NaLaCd4P4 (P2/m)

The starting structure is that of CaCd2As2 (P-3m1), with Ca replaced by equal parts of Na and La and As replaced by P in one ordered arrangement.

PBEsol: plane-wave DFT (Quantum ESPRESSO), gave the structure
HSE06@PBE: hybrid DFT (GPAW), at the PBEsol geometry
SevenNet-0: machine-learned potential, relaxed for itself
PBE: plane-wave DFT (VASP), at the PBEsol geometry

Computing times, on virtual CPUs of a shared server
Method | k-points | One run
PBEsol (Quantum ESPRESSO) | 4×6×3 | 2.7 min on 6 CPUs
PBE (VASP) | 4×6×3 | not given
HSE06@PBE (GPAW) | 2×3×2 | not given
SevenNet-0 | n/a | under 1 s on 1 CPU
One run is the wall time to compute the 10-atom cell from scratch, at fixed geometry with those k-points, plus any analysis of its bands, orbitals and charges, which differs between methods.

The formation energy's elemental references include orthorhombic P.

data_NaLaCd4P4
_symmetry_space_group_name_H-M 'P2/m'
_symmetry_Int_Tables_number 10
_cell_length_a 7.017
_cell_length_b 4.289
_cell_length_c 7.411
_cell_angle_alpha 90
_cell_angle_beta 90.54
_cell_angle_gamma 90
loop_
_atom_site_label
_atom_site_fract_x
_atom_site_fract_y
_atom_site_fract_z
Na1 0 0 0
P1 0.2377 0 0.3363
P2 0.7494 0.5 0.1723
Cd1 0.6338 0 0.33
Cd2 0.3554 0.5 0.1622
La1 0 0.5 0.5

At 0 K, SevenNet-0 finds no imaginary vibration in a supercell of 20 atoms.

Property | Method and value
Band gap (eV) | PBEsol gives 0.81, HSE06@PBE gives 1.51, PBE gives 0.92
Formation energy (eV/atom) | PBEsol gives −0.486, SevenNet-0 gives −0.515
Volume per atom (Å³) | PBEsol gives 22.30, SevenNet-0 gives 23.30
Bulk modulus (GPa) | SevenNet-0 gives 54
Harmonic-mean hole mass (m_e) | PBEsol gives 0.21

In PBEsol the gap is nearly direct; the valence edge is mainly P p.